Relaxed structures: InGaPSb

In InGaPSb, every Sb atom was replaced by As or Bi. Each began in the structure of InGaPSb, and the atoms and the lattice relaxed within its symmetry.

InGaPAs (Cm), relaxed in PBEsol (VASP):
{"group": "Cm", "cell": {"a": 13.509, "b": 4.072, "c": 11.565, "beta": 115.42}, "sites": [["As", "2a", 0.0101, 0.5, 0.8865], ["As", "2a", 0.3385, 0.5, 0.5404], ["As", "2a", 0.4988, 0, 0.3865], ["Ga", "2a", 0.0001, 0, 0.0002], ["Ga", "2a", 0.0066, 0, 0.5119], ["Ga", "2a", 0.1686, 0.5, 0.833], ["In", "2a", 0.1638, 0.5, 0.3254], ["In", "2a", 0.3297, 0, 0.1566], ["In", "2a", 0.3309, 0, 0.6738], ["P", "2a", 0.1576, 0, 0.1942], ["P", "2a", 0.1606, 0, 0.7156], ["P", "2a", 0.3347, 0.5, 0.0259]]}

InGaPAs (Cm), held on the lattice of InGaPSb, relaxed in PBEsol (VASP):
{"group": "Cm", "cell": {"a": 14.011, "b": 4.231, "c": 12.011, "beta": 115.59}, "sites": [["As", "2a", 0.0092, 0.5, 0.8863], ["As", "2a", 0.3383, 0.5, 0.5405], ["As", "2a", 0.4993, 0, 0.3861], ["Ga", "2a", 0.0006, 0, 0.0013], ["Ga", "2a", 0.0061, 0, 0.5119], ["Ga", "2a", 0.1688, 0.5, 0.8335], ["In", "2a", 0.1637, 0.5, 0.3251], ["In", "2a", 0.329, 0, 0.1561], ["In", "2a", 0.3315, 0, 0.6726], ["P", "2a", 0.1577, 0, 0.1948], ["P", "2a", 0.1614, 0, 0.7148], ["P", "2a", 0.3345, 0.5, 0.0269]]}
